Computed properties of Y2LuScO6 (P21/c)

The starting structure is that of LaLuO3 (Pnma), with La replaced by Y and half of the Lu replaced by Sc in one ordered arrangement.

How was it computed?
The geometry is from HSE06 (420 eV cutoff) under symmetry constraints. Values from r2SCAN and the machine-learned potential SevenNet-l3i5+D3(BJ) follow a separate relaxation.

Computing times, on virtual CPUs of a shared AMD EPYC server
Method | k-points | One run
HSE06 | 3×4×4 | 60 s on 4 CPUs
r2SCAN | 3×4×4 | 61 s on 1 CPU
r2SCAN+D3(BJ)-ATM | 3×4×4 | 38 s on 1 CPU
HSE03 | 2×3×3 | 50 s on 2 CPUs
SevenNet-l3i5+D3(BJ) | n/a | under 1 s on 1 CPU
One run is the wall time to compute the 20-atom cell from scratch, at fixed geometry with those k-points, plus any analysis of its bands, orbitals and charges, which differs between methods. Semilocal runs correct the energies, forces and stresses of HSE03 for a coarse k-mesh, and a single run's time leaves them out.

Where are the atoms?
data_Y2LuScO6
_symmetry_space_group_name_H-M 'P21/c'
_symmetry_Int_Tables_number 14
_cell_length_a 8.152
_cell_length_b 5.476
_cell_length_c 5.768
_cell_angle_alpha 90
_cell_angle_beta 91.02
_cell_angle_gamma 90
loop_
_atom_site_label
_atom_site_fract_x
_atom_site_fract_y
_atom_site_fract_z
O1 0.0617 0.1926 0.1948
O2 0.4108 0.1885 0.1916
O3 0.2426 0.6388 0.0672
Sc1 0 0 0.5
Y1 0.2355 0.4778 0.44
Lu1 0.5 0 0.5

What is known of its stability?
At 0 K, PBEsol in a DFT program finds no imaginary vibration at the zone centre.

What does the calculation predict?
Property | Method and value
Band gap (eV) | HSE06 gives 6.00, r2SCAN gives 4.41
Formation energy (eV/atom) | HSE06 gives −3.671, r2SCAN gives −3.831, SevenNet-l3i5+D3(BJ) gives −3.640
Volume per atom (Å³) | HSE06 gives 12.87, r2SCAN gives 12.87, SevenNet-l3i5+D3(BJ) gives 12.86
Bulk modulus (GPa) | SevenNet-l3i5+D3(BJ) gives 161
Shear modulus (GPa) | SevenNet-l3i5+D3(BJ) gives 76
Debye temperature from elasticity (K) | SevenNet-l3i5+D3(BJ) gives 489